Relaxed structures: SnGe

In SnGe, every Sn atom was replaced by Si or Ta. Each began in the structure of SnGe, and the atoms and the lattice relaxed within its symmetry.

SiGe (P3m1), relaxed in PBEsol (VASP):
{"group": "P3m1", "cell": {"a": 3.911, "c": 12.84}, "sites": [["Ge", "1a", 0, 0, 0.0885], ["Ge", "1a", 0, 0, 0.5956], ["Ge", "1c", "2/3", "1/3", 0.1554], ["Ge", "1c", "2/3", "1/3", 0.3473], ["Si", "1a", 0, 0, 0.4092], ["Si", "1a", 0, 0, 0.9021], ["Si", "1b", "1/3", "2/3", 0.6586], ["Si", "1b", "1/3", "2/3", 0.8434]]}
